Zr4Te3Se5 (Cm)

Zr4Te3Se5 was derived from ZrTe2 (P-3m1) by replacing 62.5% of the Te by Se in an ordered pattern.

r2SCAN+D3(BJ): meta-GGA DFT (our DFT code), gave the structure
rVV10: plane-wave DFT (our DFT code), relaxed for itself
OFR2: meta-GGA DFT (VASP), at the r2SCAN+D3(BJ) geometry

Computing times, on virtual CPUs of a shared AMD EPYC server
Method | k-points | One run
r2SCAN+D3(BJ) (our DFT code) | 5×5×5 | 3.6 min on 1 CPU
rVV10 (our DFT code) | 5×5×5 | 2.1 min on 1 CPU
OFR2 (VASP) | 5×5×5 | not given
r2SCAN+rVV10 (VASP) | 5×5×5 | not given
HSE06+D3(BJ) (VASP) | 6×6×6 | not given
One run is the wall time to compute the 12-atom cell from scratch, at fixed geometry with those k-points, plus any analysis of its bands, orbitals and charges, which differs between methods. HSE06+D3(BJ) (VASP) takes its exact exchange from every second k-point along each axis.

OFR2 is an orbital-free form of r2SCAN, made for metals, which takes the density's Laplacian in place of the kinetic energy density. The density of states is a broadened average over interpolated bands, and can be 20% or more from the value at the Fermi level itself.

Property | Method and value
Formation energy (eV/atom) | r2SCAN+D3(BJ) gives −1.374, rVV10 gives −1.128
Volume per atom (Å³) | r2SCAN+D3(BJ) gives 27.83, rVV10 gives 28.30
Bulk modulus (GPa) | rVV10 gives 31
Density of states within 0.4 eV of E_F (states/eV per atom) | r2SCAN+D3(BJ) gives 0.13, rVV10 gives 0.23, OFR2 gives 0.17
Shear modulus (GPa) | rVV10 gives 19

It has no band gap in r2SCAN+D3(BJ), and the states at the Fermi level are mainly Zr d and Te p.

At 0 K, r2SCAN+D3(BJ) finds no imaginary vibration at the zone centre. Its r2SCAN+D3(BJ) energy of mixing from ZrTe2 and ZrSe2 in the P-3m1 structure is +11 meV/atom.

data_Zr4Te3Se5
_symmetry_space_group_name_H-M 'Cm'
_symmetry_Int_Tables_number 8
_cell_length_a 13.365
_cell_length_b 7.71
_cell_length_c 6.485
_cell_angle_alpha 90
_cell_angle_beta 91.52
_cell_angle_gamma 90
loop_
_atom_site_label
_atom_site_fract_x
_atom_site_fract_y
_atom_site_fract_z
Zr1 0.0002 0 0.9993
Zr2 0.2512 0.247 0.0062
Zr3 0.4976 0 0.0083
Se1 0.0868 0.2496 0.2369
Te1 0.8373 0 0.2861
Se2 0.3358 0 0.2443
Se3 0.4137 0.2496 0.7674
Te2 0.6625 0 0.7243
Te3 0.1633 0 0.7169